Relaxed structures: CsRb2MgBr5

In CsRb2MgBr5, every Br atom was replaced by Cl or I. Each began in the structure of CsRb2MgBr5, and the atoms and the lattice relaxed within its symmetry.

CsRb2MgBr5 (Immm), relaxed in r2SCAN+D3(BJ)-ATM (our DFT code):
{"group": "Immm", "cell": {"a": 5.243, "b": 7.877, "c": 15.937}, "sites": [["Br", "2d", 0, 0.5, 0], ["Br", "8l", 0, 0.2404, 0.3785], ["Cs", "2a", 0, 0, 0], ["Mg", "2c", 0, 0, 0.5], ["Rb", "4j", 0, 0.5, 0.2092]]}

CsRb2MgCl5 (Immm), relaxed in PBEsol (our DFT code):
{"group": "Immm", "cell": {"a": 4.949, "b": 7.449, "c": 15.072}, "sites": [["Cl", "2d", 0, 0.5, 0], ["Cl", "8l", 0, 0.2365, 0.38], ["Cs", "2a", 0, 0, 0], ["Mg", "2c", 0, 0, 0.5], ["Rb", "4j", 0, 0.5, 0.2099]]}

CsRb2MgCl5 (Immm), relaxed in LDA (CP2K):
{"group": "Immm", "cell": {"a": 4.889, "b": 7.255, "c": 14.898}, "sites": [["Cl", "2d", 0, 0.5, 0], ["Cl", "8l", 0, 0.2412, 0.3791], ["Cs", "2a", 0, 0, 0], ["Mg", "2c", 0, 0, 0.5], ["Rb", "4j", 0, 0.5, 0.2092]]}

CsRb2MgI5 (Immm), relaxed in PBEsol (our DFT code):
{"group": "Immm", "cell": {"a": 5.665, "b": 8.359, "c": 17.06}, "sites": [["Cs", "2a", 0, 0, 0], ["I", "2d", 0, 0.5, 0], ["I", "8l", 0, 0.2461, 0.3775], ["Mg", "2c", 0, 0, 0.5], ["Rb", "4j", 0, 0.5, 0.206]]}

CsRb2MgI5 (Immm), relaxed in r2SCAN+D3(BJ)-ATM (our DFT code):
{"group": "Immm", "cell": {"a": 5.675, "b": 8.482, "c": 17.147}, "sites": [["Cs", "2a", 0, 0, 0], ["I", "2d", 0, 0.5, 0], ["I", "8l", 0, 0.2448, 0.3766], ["Mg", "2c", 0, 0, 0.5], ["Rb", "4j", 0, 0.5, 0.207]]}

CsRb2MgI5 (Immm), relaxed in LDA (CP2K):
{"group": "Immm", "cell": {"a": 5.617, "b": 8.194, "c": 16.839}, "sites": [["Cs", "2a", 0, 0, 0], ["I", "2d", 0, 0.5, 0], ["I", "8l", 0, 0.2498, 0.3759], ["Mg", "2c", 0, 0, 0.5], ["Rb", "4j", 0, 0.5, 0.2048]]}

CsRb2MgCl5 (Immm), held on the lattice of CsRb2MgBr5, relaxed in r2SCAN (our DFT code):
{"group": "Immm", "cell": {"a": 5.282, "b": 7.941, "c": 16.022}, "sites": [["Cl", "2d", 0, 0.5, 0], ["Cl", "8l", 0, 0.2243, 0.3845], ["Cs", "2a", 0, 0, 0], ["Mg", "2c", 0, 0, 0.5], ["Rb", "4j", 0, 0.5, 0.2029]]}

CsRb2MgCl5 (Immm), held on the lattice of CsRb2MgBr5, relaxed in PBEsol (our DFT code):
{"group": "Immm", "cell": {"a": 5.24, "b": 7.798, "c": 15.88}, "sites": [["Cl", "2d", 0, 0.5, 0], ["Cl", "8l", 0, 0.2264, 0.3841], ["Cs", "2a", 0, 0, 0], ["Mg", "2c", 0, 0, 0.5], ["Rb", "4j", 0, 0.5, 0.2016]]}

CsRb2MgCl5 (Immm), held on the lattice of CsRb2MgBr5, relaxed in LDA (CP2K):
{"group": "Immm", "cell": {"a": 5.19, "b": 7.609, "c": 15.717}, "sites": [["Cl", "2d", 0, 0.5, 0], ["Cl", "8l", 0, 0.2316, 0.3826], ["Cs", "2a", 0, 0, 0], ["Mg", "2c", 0, 0, 0.5], ["Rb", "4j", 0, 0.5, 0.2035]]}
